Orthorhombic PbGeO2S2 from first principles

The starting structure is that of GeO2 (P4_2/mnm), with 1/2 of the Ge replaced by Pb and 1/2 of the O replaced by S in one ordered arrangement.

How was it computed?
We optimised the atoms and lattice with plane-wave PBE in VASP, keeping the symmetry. For comparison we relaxed it with the machine-learned potential MACE-MPA-0.

Computing times, on virtual CPUs of a shared server
Method | k-points | One run
PBE (VASP) | 7×7×9 | 3.9 min on 1 CPU
r2SCAN+rVV10 (VASP) | 7×7×9 | 6.6 min on 2 CPUs
MACE-MPA-0 | n/a | under 1 s on 1 CPU
One run is the wall time to compute the 6-atom cell from scratch, at fixed geometry with those k-points, plus any analysis of its bands, orbitals and charges, which differs between methods.

A machine-learned potential finds that this structure, once disturbed, distorts and gains at least 230 meV per atom. The density of states is a broadened average over interpolated bands, and can be 20% or more from the value at the Fermi level itself. The formation energy's elemental references include the S8 molecule.

Where are the atoms?
data_PbGeO2S2
_symmetry_space_group_name_H-M 'Cmmm'
_symmetry_Int_Tables_number 65
_cell_length_a 6.543
_cell_length_b 8.682
_cell_length_c 3.715
_cell_angle_alpha 90
_cell_angle_beta 90
_cell_angle_gamma 90
loop_
_atom_site_label
_atom_site_fract_x
_atom_site_fract_y
_atom_site_fract_z
O1 0.2149 0 0.5
S1 0 0.316 0
Ge1 0 0.5 0.5
Pb1 0 0 0

What does the calculation predict?
Property | Method and value
Formation energy (eV/atom) | PBE gives −0.464, MACE-MPA-0 gives −0.564
Volume per atom (Å³) | PBE gives 17.59, MACE-MPA-0 gives 17.51
Density of states at E_F (states/eV per atom) | PBE gives 0.54

It has no band gap in PBE, and the states at the Fermi level are mainly S p and O p.

What is known of its stability?
At 0 K, MACE-MPA-0 finds a vibration that is very soft or unstable.